Relaxed structures: Ti4NbN5

The amount of O in Ti4NbN5 was varied, by putting it in place of one N atom (site 3 of 3) in cells of 20 and 10 atoms. In each cell the atoms and the lattice relaxed.

O substituting for N (site 3 of 3) in Ti4NbN5 (Immm), 10% O, relaxed in PBE (VASP):
20
Lattice="3.0336 4.304 0 -3.029 4.3008 0 -1.5168 -2.152 7.5989" pbc="T T T"
N 0.001 2.151 0.014
Nb 0.022 4.3 0.011
Nb 3.014 4.307 0.011
Ti -1.588 2.145 1.468
Ti -1.439 6.459 1.468
N -1.513 4.302 1.598
N 1.518 4.303 1.612
O 0.001 2.151 3.032
N 0.003 6.454 3.036
Ti -3.036 4.163 3.071
Ti 0.009 4.441 3.071
N -1.513 4.302 4.544
N -1.516 -0.001 4.561
Ti -1.581 2.149 4.592
Ti -1.445 6.454 4.592
N -3.03 2.15 6.043
N 0.001 2.151 5.989
Ti 0.011 0.032 6.059
Ti -0.008 4.271 6.059
N -1.513 4.302 7.561

O substituting for N (site 3 of 3) in Ti4NbN5 (Immm), 20% O, relaxed in PBE (VASP):
10
Lattice="-3.0339 0 0 0 4.2872 0 1.517 -2.1436 -7.6361" pbc="T T T"
Nb -1.517 2.144 -7.594
Ti 0 0 -6.225
N 0 2.144 -6.013
O -1.517 0 -4.593
Ti -1.517 2.144 -4.531
N 0 2.144 -3.062
Ti 0 0 -2.967
N -1.517 0 -1.569
Ti -1.517 2.144 -1.59
N 0 2.144 -0.036
